Computed properties of Sr3Y2Ag2O5Se2 (I4/mmm)

This crystal was modelled from Sr3Sc2Cu2O5Se2 (I4/mmm) by replacing Cu by Ag, then replacing Sc by Y.

How was it computed?
Structure relaxed by r2SCAN in our DFT code. Also run on that structure: the hybrid HSE06 (VASP). Relaxed separately: PBEsol (our DFT code).

Computing times, on virtual CPUs of a shared AMD EPYC server
Method | k-points | One run
r2SCAN (our DFT code) | 6×6×6 | 89 s on 1 CPU
PBEsol (our DFT code) | 6×6×6 | 49 s on 1 CPU
TASK (VASP) | 6×6×6 | not given
DD-RSH-CAM (our DFT code) | 3×3×3 | 66 s on 2 CPUs
HSE06 (VASP) | 3×3×3 | not given
One run is the wall time to compute the 14-atom cell from scratch, at fixed geometry with those k-points, plus any analysis of its bands, orbitals and charges, which differs between methods. One run of DD-RSH-CAM (our DFT code) leaves out the run for its permittivity.

A machine-learned potential finds that this structure, once disturbed, distorts and gains at least 18 meV per atom.

Where are the atoms?
The crystal is tetragonal (I4/mmm). Its primitive cell in fractional coordinates:
a, b, c = 4.341, 4.341, 14.403 Å; α, β, γ = 98.67°, 81.33°, 90°
O 0.5 0.5 0
O 0.5862 0.9138 0.8276
O 0.4138 0.0862 0.1724
O 0.0862 0.4138 0.8276
O 0.9138 0.5862 0.1724
Y 0.4241 0.5759 0.1519
Y 0.5759 0.4241 0.8481
Ag 0.75 0.75 0.5
Ag 0.25 0.25 0.5
Se 0.3112 0.6888 0.3777
Se 0.6888 0.3112 0.6223
Sr 0 0 0
Sr 0.1372 0.8628 0.7255
Sr 0.8628 0.1372 0.2745

What is known of its stability?
At 0 K, r2SCAN finds it unstable, with imaginary vibration at the zone centre (down to 112i cm⁻¹).

What does the calculation predict?
Method | Band gap (eV) | Formation energy (eV/atom) | Volume per atom (Å³) | Bulk modulus (GPa)
r2SCAN | 1.60 | −2.542 | 18.94 | n/a
HSE06 | 2.13 | n/a | n/a | n/a
PBEsol | 1.06 | −2.353 | 18.37 | 83

In r2SCAN the gap is direct; the valence edge is mainly Se p and Ag d. The hybrid DD-RSH-CAM in our DFT code disagrees on the band gap, giving 2.81 eV.